Crystal record: Ti4Y2O9 (R3)

This crystal was built from La4Y2O9 (R3; itself made from La2O3 by substitution) by replacing La by Ti.

How was it computed?
Structure relaxed by PBEsol in a DFT program. Relaxed separately: the machine-learned potential MACE-MPA-0.

Computing times, on virtual CPUs of a shared Intel Xeon (Granite Rapids) server
Method | k-points | One run
PBEsol | 6×6×6 | 2.7 min on 1 CPU
r2SCAN | 6×6×6 | 1.7 min on 1 CPU
MACE-MPA-0 | n/a | under 1 s on 1 CPU
One run is the wall time to compute the 15-atom cell from scratch, at fixed geometry with those k-points, plus any analysis of its bands, orbitals and charges, which differs between methods.

The density of states is a broadened average over interpolated bands, and can be 20% or more from the value at the Fermi level itself.

Where are the atoms?
data_Ti4Y2O9
_symmetry_space_group_name_H-M 'R3'
_symmetry_Int_Tables_number 146
_cell_length_a 5.82
_cell_length_b 5.82
_cell_length_c 16.566
_cell_angle_alpha 90
_cell_angle_beta 90
_cell_angle_gamma 120
loop_
_atom_site_label
_atom_site_fract_x
_atom_site_fract_y
_atom_site_fract_z
O1 0 0 0.4137
O2 0.0464 0.3544 0.2075
O3 0.4031 0.3257 0.0037
O4 0 0 0.8008
O5 0 0 0.0845
Y1 0 0 0.9412
Y2 0 0 0.2771
Ti1 0 0 0.5891
Ti2 0.3637 0.0304 0.0867

What does the calculation predict?
Method | Formation energy (eV/atom) | Volume per atom (Å³) | Density of states within 0.4 eV of E_F (states/eV per atom)
PBEsol | −3.084 | 10.80 | 0.46
MACE-MPA-0 | −3.098 | 11.36 | n/a

It has no band gap in PBEsol, and the states at the Fermi level are mainly Ti d.

What is known of its stability?
At 0 K, MACE-MPA-0 finds it unstable, with imaginary vibration at the zone centre (down to 52i cm⁻¹).